Relaxed structures: GeSnSeTe

In GeSnSeTe, every Ge atom was replaced by Mg, Zn or Hg. Each began in the structure of GeSnSeTe, and the atoms and the lattice relaxed within its symmetry.

GeSnSeTe (P-6m2), unstable to distortion according to a learned potential, relaxed in r2SCAN+rVV10 (VASP):
{"group": "P-6m2", "cell": {"a": 3.887, "c": 20.99}, "sites": [["Ge", "2i", "2/3", "1/3", 0.4073], ["Se", "2i", "2/3", "1/3", 0.1773], ["Sn", "2g", 0, 0, 0.1039], ["Te", "2h", "1/3", "2/3", 0.3332]]}

MgSnSeTe (P-6m2), unstable to distortion according to a learned potential, relaxed in r2SCAN+rVV10 (VASP):
{"group": "P-6m2", "cell": {"a": 4.485, "c": 16.264}, "sites": [["Mg", "2i", "2/3", "1/3", 0.3404], ["Se", "2i", "2/3", "1/3", 0.1758], ["Sn", "2g", 0, 0, 0.1047], ["Te", "2h", "1/3", "2/3", 0.3888]]}

MgSnSeTe (P-6m2), unstable to distortion according to a learned potential, relaxed in rev-vdW-DF2 (VASP):
{"group": "P-6m2", "cell": {"a": 4.53, "c": 16.123}, "sites": [["Mg", "2i", "2/3", "1/3", 0.3405], ["Se", "2i", "2/3", "1/3", 0.1751], ["Sn", "2g", 0, 0, 0.1041], ["Te", "2h", "1/3", "2/3", 0.3913]]}

ZnSnSeTe (P-6m2), unstable to distortion according to a learned potential, relaxed in r2SCAN+rVV10 (VASP):
{"group": "P-6m2", "cell": {"a": 4.196, "c": 18.05}, "sites": [["Se", "2i", "2/3", "1/3", 0.1888], ["Sn", "2g", 0, 0, 0.1114], ["Te", "2h", "1/3", "2/3", 0.37], ["Zn", "2i", "2/3", "1/3", 0.4041]]}

HgSnSeTe (P-6m2), unstable to distortion according to a learned potential, relaxed in r2SCAN+rVV10 (VASP):
{"group": "P-6m2", "cell": {"a": 3.759, "c": 21.084}, "sites": [["Hg", "2i", "2/3", "1/3", 0.4372], ["Se", "2i", "2/3", "1/3", 0.1796], ["Sn", "2g", 0, 0, 0.1041], ["Te", "2h", "1/3", "2/3", 0.3397]]}

HgSnSeTe (P-6m2), unstable to distortion according to a learned potential, relaxed in rev-vdW-DF2 (VASP):
{"group": "P-6m2", "cell": {"a": 3.773, "c": 20.758}, "sites": [["Hg", "2i", "2/3", "1/3", 0.4355], ["Se", "2i", "2/3", "1/3", 0.1811], ["Sn", "2g", 0, 0, 0.103], ["Te", "2h", "1/3", "2/3", 0.335]]}
